Relaxed structures: Hg2Zn3Se3Te2

In Hg2Zn3Se3Te2, every Zn atom was replaced by Be, Mg or Cd. Each began in the structure of Hg2Zn3Se3Te2, and the atoms and the lattice relaxed within its symmetry.

Hg2Zn3Se3Te2 (Cm), relaxed in HSE06 (VASP):
{"group": "Cm", "cell": {"a": 14.227, "b": 4.274, "c": 10.482, "beta": 119.44}, "sites": [["Hg", "2a", 0.1073, 0.5, 0.4169], ["Hg", "2a", 0.4036, 0, 0.5892], ["Se", "2a", 0.1158, 0.5, 0.6766], ["Se", "2a", 0.1958, 0, 0.0489], ["Se", "2a", 0.2998, 0.5, 0.4287], ["Te", "2a", 0.399, 0, 0.8533], ["Te", "2a", 0.4886, 0.5, 0.2396], ["Zn", "2a", 0.0071, 0, 0.0003], ["Zn", "2a", 0.198, 0, 0.8122], ["Zn", "2a", 0.2849, 0.5, 0.1842]]}

Hg2Zn3Se3Te2 (Cm), relaxed in PBEsol (VASP):
{"group": "Cm", "cell": {"a": 14.095, "b": 4.232, "c": 10.387, "beta": 119.43}, "sites": [["Hg", "2a", 0.0958, 0.5, 0.4112], ["Hg", "2a", 0.3921, 0, 0.5818], ["Se", "2a", 0.2004, 0, 0.5732], ["Se", "2a", 0.3048, 0.5, 0.9512], ["Se", "2a", 0.3828, 0, 0.3212], ["Te", "2a", 0.0125, 0, 0.7616], ["Te", "2a", 0.1011, 0.5, 0.1462], ["Zn", "2a", 0.2159, 0, 0.8177], ["Zn", "2a", 0.3012, 0.5, 0.1863], ["Zn", "2a", 0.4933, 0.5, 0.9996]]}

Hg2Be3Se3Te2 (Cm), relaxed in PBEsol (VASP):
{"group": "Cm", "cell": {"a": 13.331, "b": 3.98, "c": 9.924, "beta": 118.4}, "sites": [["Be", "2a", 0.2222, 0, 0.8288], ["Be", "2a", 0.2956, 0.5, 0.1736], ["Be", "2a", 0.4909, 0.5, 0.9997], ["Hg", "2a", 0.0945, 0.5, 0.4088], ["Hg", "2a", 0.3956, 0, 0.5778], ["Se", "2a", 0.2034, 0, 0.5959], ["Se", "2a", 0.3086, 0.5, 0.9542], ["Se", "2a", 0.367, 0, 0.2978], ["Te", "2a", 0.0252, 0, 0.7805], ["Te", "2a", 0.0972, 0.5, 0.1328]]}

Hg2Mg3Se3Te2 (Cm), relaxed in PBEsol (VASP):
{"group": "Cm", "cell": {"a": 14.601, "b": 4.412, "c": 10.675, "beta": 120.1}, "sites": [["Hg", "2a", 0.0984, 0.5, 0.4117], ["Hg", "2a", 0.3901, 0, 0.584], ["Mg", "2a", 0.2127, 0, 0.8089], ["Mg", "2a", 0.3104, 0.5, 0.1997], ["Mg", "2a", 0.4897, 0.5, 0.9992], ["Se", "2a", 0.1988, 0, 0.5591], ["Se", "2a", 0.2988, 0.5, 0.9491], ["Se", "2a", 0.3937, 0, 0.3361], ["Te", "2a", 0.0031, 0, 0.7488], ["Te", "2a", 0.1042, 0.5, 0.1534]]}

Hg2Cd3Se3Te2 (Cm), relaxed in PBEsol (VASP):
{"group": "Cm", "cell": {"a": 14.714, "b": 4.443, "c": 10.841, "beta": 119.72}, "sites": [["Cd", "2a", 0.2088, 0, 0.8057], ["Cd", "2a", 0.3084, 0.5, 0.1994], ["Cd", "2a", 0.494, 0.5, 0.9984], ["Hg", "2a", 0.0999, 0.5, 0.414], ["Hg", "2a", 0.389, 0, 0.5828], ["Se", "2a", 0.1987, 0, 0.5552], ["Se", "2a", 0.2999, 0.5, 0.9493], ["Se", "2a", 0.3983, 0, 0.3431], ["Te", "2a", 0.104, 0.5, 0.1579], ["Te", "2a", 0.4991, 0.5, 0.7441]]}

Hg2Cd3Se3Te2 (Cm), relaxed in r2SCAN (VASP):
{"group": "Cm", "cell": {"a": 14.842, "b": 4.483, "c": 10.931, "beta": 119.78}, "sites": [["Cd", "2a", 0.2087, 0, 0.8057], ["Cd", "2a", 0.3087, 0.5, 0.1997], ["Cd", "2a", 0.4937, 0.5, 0.9986], ["Hg", "2a", 0.1002, 0.5, 0.4142], ["Hg", "2a", 0.3892, 0, 0.5826], ["Se", "2a", 0.1988, 0, 0.5556], ["Se", "2a", 0.2996, 0.5, 0.9492], ["Se", "2a", 0.3984, 0, 0.3426], ["Te", "2a", 0.104, 0.5, 0.158], ["Te", "2a", 0.4988, 0.5, 0.7439]]}

Hg2Cd3Se3Te2 (Cm), held on the lattice of Hg2Zn3Se3Te2, relaxed in HSE06 (VASP):
{"group": "Cm", "cell": {"a": 14.228, "b": 4.274, "c": 10.483, "beta": 119.44}, "sites": [["Cd", "2a", 0.2088, 0, 0.8087], ["Cd", "2a", 0.3077, 0.5, 0.1976], ["Cd", "2a", 0.4953, 0.5, 0.9975], ["Hg", "2a", 0.1003, 0.5, 0.4178], ["Hg", "2a", 0.3864, 0, 0.5779], ["Se", "2a", 0.1988, 0, 0.5577], ["Se", "2a", 0.3008, 0.5, 0.9492], ["Se", "2a", 0.3982, 0, 0.3408], ["Te", "2a", 0.1051, 0.5, 0.1611], ["Te", "2a", 0.4986, 0.5, 0.7418]]}

Hg2Cd3Se3Te2 (Cm), held on the lattice of Hg2Zn3Se3Te2, relaxed in PBEsol (VASP):
{"group": "Cm", "cell": {"a": 14.095, "b": 4.232, "c": 10.387, "beta": 119.43}, "sites": [["Cd", "2a", 0.2093, 0, 0.812], ["Cd", "2a", 0.3058, 0.5, 0.1948], ["Cd", "2a", 0.4976, 0.5, 0.9969], ["Hg", "2a", 0.1002, 0.5, 0.421], ["Hg", "2a", 0.3847, 0, 0.5743], ["Se", "2a", 0.1992, 0, 0.5607], ["Se", "2a", 0.3029, 0.5, 0.9494], ["Se", "2a", 0.3968, 0, 0.3376], ["Te", "2a", 0.105, 0.5, 0.1632], ["Te", "2a", 0.4985, 0.5, 0.7401]]}

Hg2Cd3Se3Te2 (Cm), held on the lattice of Hg2Zn3Se3Te2, relaxed in r2SCAN (VASP):
{"group": "Cm", "cell": {"a": 14.187, "b": 4.26, "c": 10.462, "beta": 119.46}, "sites": [["Cd", "2a", 0.2084, 0, 0.8114], ["Cd", "2a", 0.3062, 0.5, 0.1953], ["Cd", "2a", 0.4968, 0.5, 0.9973], ["Hg", "2a", 0.1013, 0.5, 0.4216], ["Hg", "2a", 0.3849, 0, 0.5732], ["Se", "2a", 0.1998, 0, 0.5611], ["Se", "2a", 0.302, 0.5, 0.9492], ["Se", "2a", 0.3977, 0, 0.3375], ["Te", "2a", 0.1051, 0.5, 0.1632], ["Te", "2a", 0.4976, 0.5, 0.7402]]}
